Relaxed structures: Cu2ZnSiS2Te2

In Cu2ZnSiS2Te2, a fraction x of the S atoms was replaced by Se. Every composition used one cell of 8 atoms with 2 of these sites, and the atoms and the lattice relaxed.

Cu2ZnSiS2Te2 (Fmm2), relaxed in LDA (Quantum ESPRESSO):
{"group": "Fmm2", "cell": {"a": 7.709, "b": 7.898, "c": 10.992}, "sites": [["Cu", "8b", 0.25, 0.25, 0.0019], ["S", "8d", 0.2327, 0, 0.5969], ["Si", "4a", 0, 0, 0.7118], ["Te", "8c", 0, 0.2451, 0.8531], ["Zn", "4a", 0, 0, 0.2084]]}

Cu2ZnSiSeSTe2 (Cm), relaxed in HSE06 (our DFT code):
{"group": "Cm", "cell": {"a": 7.978, "b": 8.188, "c": 6.934, "beta": 124.75}, "sites": [["Cu", "4b", 0.2429, 0.2633, 0.9887], ["S", "2a", 0.3347, 0.5, 0.2079], ["Se", "2a", 0.3676, 0, 0.1945], ["Si", "2a", 0.2229, 0.5, 0.4311], ["Te", "4b", 0.3514, 0.2598, 0.7025], ["Zn", "2a", 0.21, 0, 0.4319]]}

Cu2ZnSiSeSTe2 (Cm), relaxed in PBEsol (our DFT code):
{"group": "Cm", "cell": {"a": 7.92, "b": 8.075, "c": 6.835, "beta": 125.02}, "sites": [["Cu", "4b", 0.2563, 0.2365, 0.0099], ["S", "2a", 0.1647, 0, 0.7992], ["Se", "2a", 0.139, 0.5, 0.8107], ["Si", "2a", 0.2762, 0, 0.5687], ["Te", "4b", 0.1451, 0.2437, 0.2908], ["Zn", "2a", 0.2934, 0.5, 0.5722]]}

Cu2ZnSiSeSTe2 (Cm), relaxed in LDA (Quantum ESPRESSO):
{"group": "Cm", "cell": {"a": 7.84, "b": 7.992, "c": 6.78, "beta": 124.95}, "sites": [["Cu", "4b", 0.2549, 0.2368, 0.0074], ["S", "2a", 0.1642, 0, 0.8005], ["Se", "2a", 0.1407, 0.5, 0.8114], ["Si", "2a", 0.2763, 0, 0.5694], ["Te", "4b", 0.1452, 0.2449, 0.291], ["Zn", "2a", 0.2946, 0.5, 0.5741]]}

Cu2ZnSiSe2Te2 (Fmm2), relaxed in LDA (Quantum ESPRESSO):
{"group": "Fmm2", "cell": {"a": 7.97, "b": 8.079, "c": 11.26}, "sites": [["Cu", "8b", 0.25, 0.25, 0.4909], ["Se", "8d", 0.2381, 0, 0.5973], ["Si", "4a", 0, 0, 0.7187], ["Te", "8c", 0, 0.2445, 0.8557], ["Zn", "4a", 0, 0, 0.2173]]}
